Relaxed structures: Zr2Ti3RuN6

Films of Zr2Ti3RuN6 with (010) faces were cut to different thicknesses. Each has the bulk's composition, and bare surfaces. Indices refer to the conventional cell of the ordered crystal (C2/m). On the hexagonal axes of the simpler crystal in which Zr and Ru aren't told apart, (010) is of the type {11-20}. The in-plane lattice was held at the bulk's, and all atoms relaxed.

Zr2Ti3RuN6 (C2/m), relaxed in r2SCAN+D3(BJ):
{"group": "C2/m", "cell": {"a": 5.324, "b": 9.204, "c": 5.365, "beta": 109.15}, "sites": [["N", "4i", 0.2402, 0.5, 0.2378], ["N", "8j", 0.2466, 0.1649, 0.2327], ["Ru", "2d", 0, 0.5, 0.5], ["Ti", "2a", 0, 0, 0], ["Ti", "4g", 0, 0.3467, 0], ["Zr", "4h", 0, 0.1668, 0.5]]}

The (010) surface of Zr2Ti3RuN6 (C2/m), 4.6 Å film, relaxed in r2SCAN:
12
Lattice="5.3823 0.0017 0 -1.7527 5.0504 0 0 0 16.0622" pbc="T T F"
N 3.713 1.276 6.534
Zr 1.815 2.526 6.54
N -0.084 3.776 6.534
Ti 0 0 6.713
Ru 2.691 0.001 8.031
N 0.871 1.261 8.031
Ti -0.876 2.525 8.031
N 2.759 3.791 8.031
Ti 0 0 9.349
N 3.713 1.276 9.528
Zr 1.815 2.526 9.522
N -0.084 3.776 9.528

The (010) surface of Zr2Ti3RuN6 (C2/m), 4.6 Å film, relaxed in PBEsol:
12
Lattice="5.3437 -0.0001 0 -1.7417 5.0086 0 0 0 16.0622" pbc="T T F"
N 3.679 1.256 6.534
Zr 1.801 2.504 6.55
N -0.077 3.753 6.534
Ti 0 0 6.715
Ru 2.672 0 8.031
N 0.864 1.242 8.031
Ti -0.871 2.504 8.031
N 2.738 3.766 8.031
Ti 0 0 9.348
N 3.679 1.256 9.529
Zr 1.801 2.504 9.512
N -0.077 3.753 9.529

The (010) surface of Zr2Ti3RuN6 (C2/m), 4.6 Å film, relaxed in r2SCAN+D3(BJ):
12
Lattice="5.3648 0.0013 0 -1.7474 5.0288 0 0 0 16.0622" pbc="T T F"
N 3.701 1.269 6.529
Zr 1.809 2.515 6.534
N -0.083 3.761 6.529
Ti 0 0 6.707
Ru 2.682 0.001 8.031
N 0.868 1.255 8.031
Ti -0.874 2.514 8.031
N 2.75 3.776 8.031
Ti 0 0 9.355
N 3.701 1.269 9.533
Zr 1.809 2.515 9.529
N -0.083 3.761 9.533

The (010) surface of Zr2Ti3RuN6 (C2/m), 9.2 Å film, relaxed in r2SCAN:
24
Lattice="5.3823 0.0017 0 -1.7527 5.0504 0 0 0 20.65" pbc="T T F"
N 3.692 1.268 6.527
Zr 1.815 2.526 6.516
N -0.062 3.784 6.527
Ti 0 0 6.72
Ti -0.876 2.525 7.935
Ru 2.691 0.001 7.964
N 0.849 1.24 7.999
N 2.781 3.812 7.999
Ti 0 0 9.494
Zr 1.815 2.526 9.541
N 3.689 1.302 9.568
N -0.059 3.75 9.568
Zr 2.691 0.001 11.109
N 0.817 1.225 11.082
N 2.813 3.827 11.082
Ti -0.876 2.525 11.156
Ti 0 0 12.715
N 3.657 1.287 12.651
Ru 1.815 2.526 12.685
N -0.028 3.765 12.651
Ti -0.876 2.525 13.93
Zr 2.691 0.001 14.134
N 0.814 1.259 14.123
N 2.816 3.794 14.123

The (010) surface of Zr2Ti3RuN6 (C2/m), 9.2 Å film, relaxed in PBEsol:
24
Lattice="5.3437 -0.0001 0 -1.7417 5.0086 0 0 0 20.65" pbc="T T F"
N 3.662 1.246 6.535
N -0.06 3.763 6.535
Zr 1.801 2.504 6.553
Ti 0 0 6.74
Ru 2.672 0 7.966
N 0.847 1.222 8.02
Ti -0.871 2.504 7.98
N 2.755 3.787 8.02
Ti 0 0 9.51
N 3.666 1.288 9.564
Zr 1.801 2.504 9.559
N -0.064 3.721 9.564
Zr 2.672 0 11.091
N 0.807 1.217 11.086
Ti -0.871 2.504 11.14
N 2.795 3.792 11.086
N 3.626 1.283 12.63
N -0.024 3.726 12.63
Ti 0 0 12.67
Ru 1.801 2.504 12.684
Ti -0.871 2.504 13.91
Zr 2.672 0 14.097
N 0.811 1.258 14.115
N 2.791 3.75 14.115

The (010) surface of Zr2Ti3RuN6 (C2/m), 9.2 Å film, relaxed in r2SCAN+D3(BJ):
24
Lattice="5.3648 0.0013 0 -1.7474 5.0288 0 0 0 20.65" pbc="T T F"
N 3.68 1.26 6.526
Zr 1.809 2.515 6.517
N -0.063 3.77 6.526
Ti 0 0 6.722
Ti -0.874 2.514 7.946
Ru 2.682 0.001 7.969
N 0.846 1.235 8.003
N 2.772 3.795 8.003
Ti 0 0 9.497
Zr 1.809 2.515 9.542
N 3.678 1.296 9.569
N -0.061 3.734 9.569
Zr 2.682 0.001 11.108
N 0.813 1.22 11.081
N 2.804 3.81 11.081
Ti -0.874 2.514 11.153
N 3.645 1.281 12.647
N -0.028 3.749 12.647
Ti 0 0 12.704
Ru 1.809 2.515 12.681
Ti -0.874 2.514 13.928
Zr 2.682 0.001 14.133
N 0.811 1.255 14.124
N 2.806 3.775 14.124

The (010) surface of Zr2Ti3RuN6 (C2/m), 13.8 Å film, relaxed in r2SCAN:
36
Lattice="5.3823 0.0017 0 -1.7527 5.0504 0 0 0 25.2377" pbc="T T F"
N 3.688 1.267 6.517
Zr 1.815 2.526 6.507
N -0.059 3.785 6.517
Ti 0 0 6.712
Ti -0.876 2.525 7.931
Ru 2.691 0.001 7.959
N 0.85 1.239 7.988
N 2.78 3.813 7.988
Ti 0 0 9.463
Zr 1.815 2.526 9.525
N 3.703 1.299 9.553
N -0.073 3.753 9.553
Zr 2.691 0.001 11.07
N 0.835 1.241 11.094
N 2.795 3.811 11.094
Ti -0.876 2.525 11.178
Ti 0 0 12.619
N 3.65 1.317 12.619
Ru 1.815 2.526 12.619
N -0.02 3.735 12.619
N 0.835 1.241 14.144
Ti -0.876 2.525 14.059
N 2.795 3.811 14.144
Zr 2.691 0.001 14.168
N 3.703 1.299 15.685
Zr 1.815 2.526 15.713
N -0.073 3.753 15.685
Ti 0 0 15.775
N 0.85 1.239 17.25
N 2.78 3.813 17.25
Ru 2.691 0.001 17.278
Ti -0.876 2.525 17.307
Ti 0 0 18.526
N 3.688 1.267 18.72
Zr 1.815 2.526 18.731
N -0.059 3.785 18.72

The (010) surface of Zr2Ti3RuN6 (C2/m), 13.8 Å film, relaxed in PBEsol:
36
Lattice="5.3437 -0.0001 0 -1.7417 5.0086 0 0 0 25.2377" pbc="T T F"
N 3.655 1.241 6.546
N -0.053 3.767 6.546
Zr 1.801 2.504 6.562
Ti 0 0 6.747
Ru 2.672 0 7.986
N 0.846 1.219 8.027
Ti -0.871 2.504 7.991
N 2.756 3.79 8.027
Ti 0 0 9.495
N 3.678 1.288 9.572
Zr 1.801 2.504 9.556
N -0.076 3.721 9.572
Zr 2.672 0 11.072
N 0.824 1.233 11.114
N 2.778 3.776 11.114
Ti -0.871 2.504 11.172
Ti 0 0 12.619
N 3.626 1.31 12.619
Ru 1.801 2.504 12.619
N -0.024 3.699 12.619
N 0.824 1.233 14.123
Ti -0.871 2.504 14.066
N 2.778 3.776 14.123
Zr 2.672 0 14.166
Ti 0 0 15.743
N 3.678 1.288 15.666
Zr 1.801 2.504 15.682
N -0.076 3.721 15.666
N 0.846 1.219 17.211
Ti -0.871 2.504 17.247
N 2.756 3.79 17.211
Ru 2.672 0 17.252
Ti 0 0 18.49
N 3.655 1.241 18.692
Zr 1.801 2.504 18.675
N -0.053 3.767 18.692

The (010) surface of Zr2Ti3RuN6 (C2/m), 13.8 Å film, relaxed in r2SCAN+D3(BJ):
36
Lattice="5.3648 0.0013 0 -1.7474 5.0288 0 0 0 25.2377" pbc="T T F"
N 3.677 1.258 6.525
Zr 1.809 2.515 6.517
N -0.059 3.772 6.525
Ti 0 0 6.722
Ru 2.682 0.001 7.973
N 0.848 1.234 8.001
Ti -0.874 2.514 7.952
N 2.77 3.796 8.001
Ti 0 0 9.477
Zr 1.809 2.515 9.535
N 3.692 1.293 9.561
N -0.075 3.737 9.561
Zr 2.682 0.001 11.076
N 0.83 1.236 11.099
N 2.788 3.794 11.099
Ti -0.874 2.514 11.181
Ti 0 0 12.619
N 3.638 1.311 12.619
Ru 1.809 2.515 12.619
N -0.02 3.719 12.619
N 0.83 1.236 14.138
Ti -0.874 2.514 14.057
N 2.788 3.794 14.138
Zr 2.682 0.001 14.162
N 3.692 1.293 15.677
Zr 1.809 2.515 15.702
N -0.075 3.737 15.677
Ti 0 0 15.761
N 0.848 1.234 17.237
N 2.77 3.796 17.237
Ru 2.682 0.001 17.265
Ti -0.874 2.514 17.285
Ti 0 0 18.515
N 3.677 1.258 18.713
Zr 1.809 2.515 18.721
N -0.059 3.772 18.713
